Relaxed structures: MgY3N

In MgY3N, every Mg atom was replaced by Zn or Cd. Each began in the structure of MgY3N, and the atoms and the lattice relaxed within its symmetry.

MgY3N (Pmmm), relaxed in PBEsol (our DFT code):
{"group": "Pmmm", "cell": {"a": 3.477, "b": 4.763, "c": 6.908}, "sites": [["Mg", "1c", 0, 0, 0.5], ["N", "1e", 0, 0.5, 0], ["Y", "1a", 0, 0, 0], ["Y", "2t", 0.5, 0.5, 0.2381]]}

MgY3N (Pmmm), relaxed in optPBE-vdW (VASP):
{"group": "Pmmm", "cell": {"a": 3.522, "b": 4.821, "c": 6.973}, "sites": [["Mg", "1c", 0, 0, 0.5], ["N", "1e", 0, 0.5, 0], ["Y", "1a", 0, 0, 0], ["Y", "2t", 0.5, 0.5, 0.2397]]}

MgY3N (Pmmm), relaxed in r2SCAN+SOC (our DFT code):
{"group": "Pmmm", "cell": {"a": 3.525, "b": 4.81, "c": 6.995}, "sites": [["Mg", "1c", 0, 0, 0.5], ["N", "1e", 0, 0.5, 0], ["Y", "1a", 0, 0, 0], ["Y", "2t", 0.5, 0.5, 0.2379]]}

MgY3N (Pmmm), relaxed in HSE06 (our DFT code):
{"group": "Pmmm", "cell": {"a": 3.525, "b": 4.801, "c": 6.998}, "sites": [["Mg", "1c", 0, 0, 0.5], ["N", "1e", 0, 0.5, 0], ["Y", "1a", 0, 0, 0], ["Y", "2t", 0.5, 0.5, 0.2375]]}

MgY3N (Pmmm), relaxed in HSE12s (our DFT code):
{"group": "Pmmm", "cell": {"a": 3.529, "b": 4.798, "c": 7.004}, "sites": [["Mg", "1c", 0, 0, 0.5], ["N", "1e", 0, 0.5, 0], ["Y", "1a", 0, 0, 0], ["Y", "2t", 0.5, 0.5, 0.2368]]}

MgY3N (Pmmm), relaxed in LDA (CP2K):
{"group": "Pmmm", "cell": {"a": 3.442, "b": 4.72, "c": 6.823}, "sites": [["Mg", "1c", 0, 0, 0.5], ["N", "1e", 0, 0.5, 0], ["Y", "1a", 0, 0, 0], ["Y", "2t", 0.5, 0.5, 0.2387]]}

ZnY3N (Pmmm), unstable to distortion according to a learned potential, relaxed in PBEsol (our DFT code):
{"group": "Pmmm", "cell": {"a": 3.438, "b": 4.643, "c": 6.555}, "sites": [["N", "1e", 0, 0.5, 0], ["Y", "1a", 0, 0, 0], ["Y", "2t", 0.5, 0.5, 0.2528], ["Zn", "1c", 0, 0, 0.5]]}

ZnY3N (Pmmm), unstable to distortion according to a learned potential, relaxed in optPBE-vdW (VASP):
{"group": "Pmmm", "cell": {"a": 3.498, "b": 4.702, "c": 6.666}, "sites": [["N", "1e", 0, 0.5, 0], ["Y", "1a", 0, 0, 0], ["Y", "2t", 0.5, 0.5, 0.252], ["Zn", "1c", 0, 0, 0.5]]}

ZnY3N (Pmmm), unstable to distortion according to a learned potential, relaxed in r2SCAN+SOC (our DFT code):
{"group": "Pmmm", "cell": {"a": 3.484, "b": 4.682, "c": 6.649}, "sites": [["N", "1e", 0, 0.5, 0], ["Y", "1a", 0, 0, 0], ["Y", "2t", 0.5, 0.5, 0.2528], ["Zn", "1c", 0, 0, 0.5]]}

ZnY3N (Pmmm), unstable to distortion according to a learned potential, relaxed in HSE06 (our DFT code):
{"group": "Pmmm", "cell": {"a": 3.484, "b": 4.691, "c": 6.707}, "sites": [["N", "1e", 0, 0.5, 0], ["Y", "1a", 0, 0, 0], ["Y", "2t", 0.5, 0.5, 0.25], ["Zn", "1c", 0, 0, 0.5]]}

ZnY3N (Pmmm), unstable to distortion according to a learned potential, relaxed in HSE12s (our DFT code):
{"group": "Pmmm", "cell": {"a": 3.49, "b": 4.693, "c": 6.723}, "sites": [["N", "1e", 0, 0.5, 0], ["Y", "1a", 0, 0, 0], ["Y", "2t", 0.5, 0.5, 0.2489], ["Zn", "1c", 0, 0, 0.5]]}

ZnY3N (Pmmm), unstable to distortion according to a learned potential, relaxed in LDA (CP2K):
{"group": "Pmmm", "cell": {"a": 3.397, "b": 4.599, "c": 6.447}, "sites": [["N", "1e", 0, 0.5, 0], ["Y", "1a", 0, 0, 0], ["Y", "2t", 0.5, 0.5, 0.2544], ["Zn", "1c", 0, 0, 0.5]]}

CdY3N (Pmmm), relaxed in PBEsol (our DFT code):
{"group": "Pmmm", "cell": {"a": 3.465, "b": 4.703, "c": 6.713}, "sites": [["Cd", "1c", 0, 0, 0.5], ["N", "1e", 0, 0.5, 0], ["Y", "1a", 0, 0, 0], ["Y", "2t", 0.5, 0.5, 0.2463]]}

CdY3N (Pmmm), relaxed in optPBE-vdW (VASP):
{"group": "Pmmm", "cell": {"a": 3.526, "b": 4.761, "c": 6.821}, "sites": [["Cd", "1c", 0, 0, 0.5], ["N", "1e", 0, 0.5, 0], ["Y", "1a", 0, 0, 0], ["Y", "2t", 0.5, 0.5, 0.2456]]}

CdY3N (Pmmm), relaxed in r2SCAN+SOC (our DFT code):
{"group": "Pmmm", "cell": {"a": 3.514, "b": 4.748, "c": 6.808}, "sites": [["Cd", "1c", 0, 0, 0.5], ["N", "1e", 0, 0.5, 0], ["Y", "1a", 0, 0, 0], ["Y", "2t", 0.5, 0.5, 0.2458]]}

CdY3N (Pmmm), relaxed in HSE06 (our DFT code):
{"group": "Pmmm", "cell": {"a": 3.515, "b": 4.748, "c": 6.834}, "sites": [["Cd", "1c", 0, 0, 0.5], ["N", "1e", 0, 0.5, 0], ["Y", "1a", 0, 0, 0], ["Y", "2t", 0.5, 0.5, 0.2442]]}

CdY3N (Pmmm), relaxed in HSE12s (our DFT code):
{"group": "Pmmm", "cell": {"a": 3.52, "b": 4.748, "c": 6.847}, "sites": [["Cd", "1c", 0, 0, 0.5], ["N", "1e", 0, 0.5, 0], ["Y", "1a", 0, 0, 0], ["Y", "2t", 0.5, 0.5, 0.2433]]}

CdY3N (Pmmm), relaxed in LDA (CP2K):
{"group": "Pmmm", "cell": {"a": 3.42, "b": 4.655, "c": 6.604}, "sites": [["Cd", "1c", 0, 0, 0.5], ["N", "1e", 0, 0.5, 0], ["Y", "1a", 0, 0, 0], ["Y", "2t", 0.5, 0.5, 0.2481]]}

ZnY3N (Pmmm), held on the lattice of MgY3N, relaxed in r2SCAN (our DFT code):
{"group": "Pmmm", "cell": {"a": 3.526, "b": 4.811, "c": 6.994}, "sites": [["N", "1e", 0, 0.5, 0], ["Y", "1a", 0, 0, 0], ["Y", "2t", 0.5, 0.5, 0.2443], ["Zn", "1c", 0, 0, 0.5]]}

ZnY3N (Pmmm), held on the lattice of MgY3N, relaxed in PBEsol (our DFT code):
{"group": "Pmmm", "cell": {"a": 3.477, "b": 4.763, "c": 6.908}, "sites": [["N", "1e", 0, 0.5, 0], ["Y", "1a", 0, 0, 0], ["Y", "2t", 0.5, 0.5, 0.2443], ["Zn", "1c", 0, 0, 0.5]]}

ZnY3N (Pmmm), held on the lattice of MgY3N, relaxed in optPBE-vdW (VASP):
{"group": "Pmmm", "cell": {"a": 3.522, "b": 4.821, "c": 6.974}, "sites": [["N", "1e", 0, 0.5, 0], ["Y", "1a", 0, 0, 0], ["Y", "2t", 0.5, 0.5, 0.2448], ["Zn", "1c", 0, 0, 0.5]]}

ZnY3N (Pmmm), held on the lattice of MgY3N, relaxed in r2SCAN+SOC (our DFT code):
{"group": "Pmmm", "cell": {"a": 3.525, "b": 4.81, "c": 6.995}, "sites": [["N", "1e", 0, 0.5, 0], ["Y", "1a", 0, 0, 0], ["Y", "2t", 0.5, 0.5, 0.2444], ["Zn", "1c", 0, 0, 0.5]]}

ZnY3N (Pmmm), held on the lattice of MgY3N, relaxed in HSE06 (our DFT code):
{"group": "Pmmm", "cell": {"a": 3.525, "b": 4.801, "c": 6.997}, "sites": [["N", "1e", 0, 0.5, 0], ["Y", "1a", 0, 0, 0], ["Y", "2t", 0.5, 0.5, 0.2433], ["Zn", "1c", 0, 0, 0.5]]}

ZnY3N (Pmmm), held on the lattice of MgY3N, relaxed in HSE12s (our DFT code):
{"group": "Pmmm", "cell": {"a": 3.529, "b": 4.798, "c": 7.003}, "sites": [["N", "1e", 0, 0.5, 0], ["Y", "1a", 0, 0, 0], ["Y", "2t", 0.5, 0.5, 0.2424], ["Zn", "1c", 0, 0, 0.5]]}

ZnY3N (Pmmm), held on the lattice of MgY3N, relaxed in LDA (CP2K):
{"group": "Pmmm", "cell": {"a": 3.442, "b": 4.72, "c": 6.823}, "sites": [["N", "1e", 0, 0.5, 0], ["Y", "1a", 0, 0, 0], ["Y", "2t", 0.5, 0.5, 0.2453], ["Zn", "1c", 0, 0, 0.5]]}
